Relaxed structures: TiHfCN

In TiHfCN, every N atom was replaced by O, P or As. Each began in the structure of TiHfCN, and the atoms and the lattice relaxed within its symmetry.

TiHfCO (P4/mmm), relaxed in LDA (Quantum ESPRESSO):
{"group": "P4/mmm", "cell": {"a": 3.071, "c": 4.443}, "sites": [["C", "1b", 0, 0, 0.5], ["Hf", "1a", 0, 0, 0], ["O", "1c", 0.5, 0.5, 0], ["Ti", "1d", 0.5, 0.5, 0.5]]}

TiHfCO (P4/mmm), relaxed in r2SCAN (our DFT code):
{"group": "P4/mmm", "cell": {"a": 3.12, "c": 4.506}, "sites": [["C", "1b", 0, 0, 0.5], ["Hf", "1a", 0, 0, 0], ["O", "1c", 0.5, 0.5, 0], ["Ti", "1d", 0.5, 0.5, 0.5]]}

TiHfCO (P4/mmm), relaxed in PBE (CP2K):
{"group": "P4/mmm", "cell": {"a": 3.122, "c": 4.517}, "sites": [["C", "1b", 0, 0, 0.5], ["Hf", "1a", 0, 0, 0], ["O", "1c", 0.5, 0.5, 0], ["Ti", "1d", 0.5, 0.5, 0.5]]}

TiHfCP (P4/mmm), unstable to distortion according to a learned potential, relaxed in LDA (Quantum ESPRESSO):
{"group": "P4/mmm", "cell": {"a": 3.431, "c": 4.646}, "sites": [["C", "1b", 0, 0, 0.5], ["Hf", "1a", 0, 0, 0], ["P", "1c", 0.5, 0.5, 0], ["Ti", "1d", 0.5, 0.5, 0.5]]}

TiHfCP (P4/mmm), unstable to distortion according to a learned potential, relaxed in r2SCAN (our DFT code):
{"group": "P4/mmm", "cell": {"a": 3.484, "c": 4.716}, "sites": [["C", "1b", 0, 0, 0.5], ["Hf", "1a", 0, 0, 0], ["P", "1c", 0.5, 0.5, 0], ["Ti", "1d", 0.5, 0.5, 0.5]]}

TiHfCP (P4/mmm), unstable to distortion according to a learned potential, relaxed in PBE (CP2K):
{"group": "P4/mmm", "cell": {"a": 3.491, "c": 4.723}, "sites": [["C", "1b", 0, 0, 0.5], ["Hf", "1a", 0, 0, 0], ["P", "1c", 0.5, 0.5, 0], ["Ti", "1d", 0.5, 0.5, 0.5]]}

TiHfCAs (P4/mmm), unstable to distortion according to a learned potential, relaxed in LDA (Quantum ESPRESSO):
{"group": "P4/mmm", "cell": {"a": 3.522, "c": 4.737}, "sites": [["As", "1c", 0.5, 0.5, 0], ["C", "1b", 0, 0, 0.5], ["Hf", "1a", 0, 0, 0], ["Ti", "1d", 0.5, 0.5, 0.5]]}

TiHfCAs (P4/mmm), unstable to distortion according to a learned potential, relaxed in r2SCAN (our DFT code):
{"group": "P4/mmm", "cell": {"a": 3.577, "c": 4.803}, "sites": [["As", "1c", 0.5, 0.5, 0], ["C", "1b", 0, 0, 0.5], ["Hf", "1a", 0, 0, 0], ["Ti", "1d", 0.5, 0.5, 0.5]]}

TiHfCAs (P4/mmm), unstable to distortion according to a learned potential, relaxed in PBE (CP2K):
{"group": "P4/mmm", "cell": {"a": 3.591, "c": 4.819}, "sites": [["As", "1c", 0.5, 0.5, 0], ["C", "1b", 0, 0, 0.5], ["Hf", "1a", 0, 0, 0], ["Ti", "1d", 0.5, 0.5, 0.5]]}

TiHfCO (P4/mmm), held on the lattice of TiHfCN, relaxed in PBEsol (our DFT code):
{"group": "P4/mmm", "cell": {"a": 3.112, "c": 4.448}, "sites": [["C", "1b", 0, 0, 0.5], ["Hf", "1a", 0, 0, 0], ["O", "1c", 0.5, 0.5, 0], ["Ti", "1d", 0.5, 0.5, 0.5]]}

TiHfCO (P4/mmm), held on the lattice of TiHfCN, relaxed in LDA (Quantum ESPRESSO):
{"group": "P4/mmm", "cell": {"a": 3.089, "c": 4.417}, "sites": [["C", "1b", 0, 0, 0.5], ["Hf", "1a", 0, 0, 0], ["O", "1c", 0.5, 0.5, 0], ["Ti", "1d", 0.5, 0.5, 0.5]]}

TiHfCO (P4/mmm), held on the lattice of TiHfCN, relaxed in r2SCAN (our DFT code):
{"group": "P4/mmm", "cell": {"a": 3.131, "c": 4.482}, "sites": [["C", "1b", 0, 0, 0.5], ["Hf", "1a", 0, 0, 0], ["O", "1c", 0.5, 0.5, 0], ["Ti", "1d", 0.5, 0.5, 0.5]]}

TiHfCO (P4/mmm), held on the lattice of TiHfCN, relaxed in PBE (CP2K):
{"group": "P4/mmm", "cell": {"a": 3.131, "c": 4.492}, "sites": [["C", "1b", 0, 0, 0.5], ["Hf", "1a", 0, 0, 0], ["O", "1c", 0.5, 0.5, 0], ["Ti", "1d", 0.5, 0.5, 0.5]]}
